Relaxed structures: LiF2H

Biaxial strain was applied to LiF2H in the (0001) plane. Positive strain is tensile. Indices refer to the conventional cell of the ordered crystal (R-3m). The atoms and the rest of the lattice relaxed, so that the only stress is the imposed one.

LiF2H (R-3m), relaxed in PBE (VASP):
{"group": "R-3m", "cell": {"a": 3.031, "c": 13.255}, "sites": [["F", "6c", 0, 0, 0.4134], ["H", "3b", 0, 0, 0.5], ["Li", "3a", 0, 0, 0]]}

LiF2H (R-3m), relaxed in PBE+D3(BJ) (Quantum ESPRESSO):
{"group": "R-3m", "cell": {"a": 2.991, "c": 13.209}, "sites": [["F", "6c", 0, 0, 0.4134], ["H", "3b", 0, 0, 0.5], ["Li", "3a", 0, 0, 0]]}

LiF2H (R-3m), relaxed in SCAN (VASP):
{"group": "R-3m", "cell": {"a": 2.931, "c": 13.098}, "sites": [["F", "6c", 0, 0, 0.4133], ["H", "3b", 0, 0, 0.5], ["Li", "3a", 0, 0, 0]]}

LiF2H (R-3m), relaxed in revPBE+D3(BJ) (CP2K):
{"group": "R-3m", "cell": {"a": 3.037, "c": 13.273}, "sites": [["F", "6c", 0, 0, 0.4136], ["H", "3b", 0, 0, 0.5], ["Li", "3a", 0, 0, 0]]}

LiF2H (R-3m), -2% biaxial strain in the (0001) plane, relaxed in PBE (VASP):
{"group": "R-3m", "cell": {"a": 2.97, "c": 13.329}, "sites": [["F", "6c", 0, 0, 0.4139], ["H", "3b", 0, 0, 0.5], ["Li", "3a", 0, 0, 0]]}

LiF2H (R-3m), -2% biaxial strain in the (0001) plane, relaxed in PBE+D3(BJ) (Quantum ESPRESSO):
{"group": "R-3m", "cell": {"a": 2.931, "c": 13.282}, "sites": [["F", "6c", 0, 0, 0.4139], ["H", "3b", 0, 0, 0.5], ["Li", "3a", 0, 0, 0]]}

LiF2H (R-3m), -2% biaxial strain in the (0001) plane, relaxed in SCAN (VASP):
{"group": "R-3m", "cell": {"a": 2.873, "c": 13.175}, "sites": [["F", "6c", 0, 0, 0.4138], ["H", "3b", 0, 0, 0.5], ["Li", "3a", 0, 0, 0]]}

LiF2H (R-3m), -2% biaxial strain in the (0001) plane, relaxed in revPBE+D3(BJ) (CP2K):
{"group": "R-3m", "cell": {"a": 2.976, "c": 13.336}, "sites": [["F", "6c", 0, 0, 0.414], ["H", "3b", 0, 0, 0.5], ["Li", "3a", 0, 0, 0]]}

LiF2H (R-3m), -1% biaxial strain in the (0001) plane, relaxed in PBE (VASP):
{"group": "R-3m", "cell": {"a": 3.001, "c": 13.292}, "sites": [["F", "6c", 0, 0, 0.4137], ["H", "3b", 0, 0, 0.5], ["Li", "3a", 0, 0, 0]]}

LiF2H (R-3m), -1% biaxial strain in the (0001) plane, relaxed in PBE+D3(BJ) (Quantum ESPRESSO):
{"group": "R-3m", "cell": {"a": 2.961, "c": 13.246}, "sites": [["F", "6c", 0, 0, 0.4137], ["H", "3b", 0, 0, 0.5], ["Li", "3a", 0, 0, 0]]}

LiF2H (R-3m), -1% biaxial strain in the (0001) plane, relaxed in SCAN (VASP):
{"group": "R-3m", "cell": {"a": 2.902, "c": 13.135}, "sites": [["F", "6c", 0, 0, 0.4136], ["H", "3b", 0, 0, 0.5], ["Li", "3a", 0, 0, 0]]}

LiF2H (R-3m), -1% biaxial strain in the (0001) plane, relaxed in revPBE+D3(BJ) (CP2K):
{"group": "R-3m", "cell": {"a": 3.007, "c": 13.304}, "sites": [["F", "6c", 0, 0, 0.4138], ["H", "3b", 0, 0, 0.5], ["Li", "3a", 0, 0, 0]]}

LiF2H (R-3m), +1% biaxial strain in the (0001) plane, relaxed in PBE (VASP):
{"group": "R-3m", "cell": {"a": 3.061, "c": 13.218}, "sites": [["F", "6c", 0, 0, 0.4131], ["H", "3b", 0, 0, 0.5], ["Li", "3a", 0, 0, 0]]}

LiF2H (R-3m), +1% biaxial strain in the (0001) plane, relaxed in PBE+D3(BJ) (Quantum ESPRESSO):
{"group": "R-3m", "cell": {"a": 3.021, "c": 13.173}, "sites": [["F", "6c", 0, 0, 0.4131], ["H", "3b", 0, 0, 0.5], ["Li", "3a", 0, 0, 0]]}

LiF2H (R-3m), +1% biaxial strain in the (0001) plane, relaxed in SCAN (VASP):
{"group": "R-3m", "cell": {"a": 2.961, "c": 13.061}, "sites": [["F", "6c", 0, 0, 0.413], ["H", "3b", 0, 0, 0.5], ["Li", "3a", 0, 0, 0]]}

LiF2H (R-3m), +1% biaxial strain in the (0001) plane, relaxed in revPBE+D3(BJ) (CP2K):
{"group": "R-3m", "cell": {"a": 3.068, "c": 13.242}, "sites": [["F", "6c", 0, 0, 0.4134], ["H", "3b", 0, 0, 0.5], ["Li", "3a", 0, 0, 0]]}

LiF2H (R-3m), +2% biaxial strain in the (0001) plane, relaxed in PBE (VASP):
{"group": "R-3m", "cell": {"a": 3.091, "c": 13.181}, "sites": [["F", "6c", 0, 0, 0.4129], ["H", "3b", 0, 0, 0.5], ["Li", "3a", 0, 0, 0]]}

LiF2H (R-3m), +2% biaxial strain in the (0001) plane, relaxed in PBE+D3(BJ) (Quantum ESPRESSO):
{"group": "R-3m", "cell": {"a": 3.051, "c": 13.136}, "sites": [["F", "6c", 0, 0, 0.4129], ["H", "3b", 0, 0, 0.5], ["Li", "3a", 0, 0, 0]]}

LiF2H (R-3m), +2% biaxial strain in the (0001) plane, relaxed in SCAN (VASP):
{"group": "R-3m", "cell": {"a": 2.99, "c": 13.024}, "sites": [["F", "6c", 0, 0, 0.4128], ["H", "3b", 0, 0, 0.5], ["Li", "3a", 0, 0, 0]]}

LiF2H (R-3m), +2% biaxial strain in the (0001) plane, relaxed in revPBE+D3(BJ) (CP2K):
{"group": "R-3m", "cell": {"a": 3.098, "c": 13.212}, "sites": [["F", "6c", 0, 0, 0.4131], ["H", "3b", 0, 0, 0.5], ["Li", "3a", 0, 0, 0]]}

LiF2H (R-3m), +2% biaxial strain in the (0001) plane, other dimensions held, relaxed in PBE (VASP):
{"group": "R-3m", "cell": {"a": 3.091, "c": 13.255}, "sites": [["F", "6c", 0, 0, 0.4132], ["H", "3b", 0, 0, 0.5], ["Li", "3a", 0, 0, 0]]}

LiF2H (R-3m), +2% biaxial strain in the (0001) plane, other dimensions held, relaxed in PBE+D3(BJ) (Quantum ESPRESSO):
{"group": "R-3m", "cell": {"a": 3.051, "c": 13.209}, "sites": [["F", "6c", 0, 0, 0.4132], ["H", "3b", 0, 0, 0.5], ["Li", "3a", 0, 0, 0]]}

LiF2H (R-3m), +2% biaxial strain in the (0001) plane, other dimensions held, relaxed in SCAN (VASP):
{"group": "R-3m", "cell": {"a": 2.99, "c": 13.098}, "sites": [["F", "6c", 0, 0, 0.4131], ["H", "3b", 0, 0, 0.5], ["Li", "3a", 0, 0, 0]]}

LiF2H (R-3m), +2% biaxial strain in the (0001) plane, other dimensions held, relaxed in revPBE+D3(BJ) (CP2K):
{"group": "R-3m", "cell": {"a": 3.098, "c": 13.273}, "sites": [["F", "6c", 0, 0, 0.4134], ["H", "3b", 0, 0, 0.5], ["Li", "3a", 0, 0, 0]]}
